Relaxed structures: In2GaAlO6

A uniaxial stress strained In2GaAlO6 along [0001]. Positive strain is tensile. The atoms and the rest of the lattice relaxed, so that the only stress is the imposed one.

In2GaAlO6 (R3), +1% uniaxial strain along [0001], relaxed in PBE (VASP):
{"group": "R3", "cell": {"a": 5.255, "c": 13.935}, "sites": [["Al", "3a", 0, 0, 0.6491], ["Ga", "3a", 0, 0, 0.1454], ["In", "3a", 0, 0, 0.363], ["In", "3a", 0, 0, 0.8661], ["O", "9b", 0.0054, 0.3887, 0.9144], ["O", "9b", 0.0223, 0.6255, 0.4111]]}

In2GaAlO6 (R3), +2% uniaxial strain along [0001], relaxed in PBE (VASP):
{"group": "R3", "cell": {"a": 5.246, "c": 14.073}, "sites": [["Al", "3a", 0, 0, 0.3508], ["Ga", "3a", 0, 0, 0.8546], ["In", "3a", 0, 0, 0.1348], ["In", "3a", 0, 0, 0.638], ["O", "9b", 0.0549, 0.3386, 0.4186], ["O", "9b", 0.063, 0.7075, 0.922]]}

In2GaAlO6 (R3), +3% uniaxial strain along [0001], relaxed in PBE (VASP):
{"group": "R3", "cell": {"a": 5.237, "c": 14.211}, "sites": [["Al", "3a", 0, 0, 0.6493], ["Ga", "3a", 0, 0, 0.1454], ["In", "3a", 0, 0, 0.361], ["In", "3a", 0, 0, 0.8643], ["O", "9b", 0.0051, 0.3877, 0.9151], ["O", "9b", 0.0222, 0.6263, 0.4116]]}

In2GaAlO6 (R3), +3% uniaxial strain along [0001], other dimensions held, relaxed in PBE (VASP):
{"group": "R3", "cell": {"a": 5.265, "c": 14.211}, "sites": [["Al", "3a", 0, 0, 0.351], ["Ga", "3a", 0, 0, 0.8552], ["In", "3a", 0, 0, 0.1357], ["In", "3a", 0, 0, 0.6392], ["O", "9b", 0.0537, 0.3385, 0.4181], ["O", "9b", 0.0621, 0.7063, 0.9216]]}
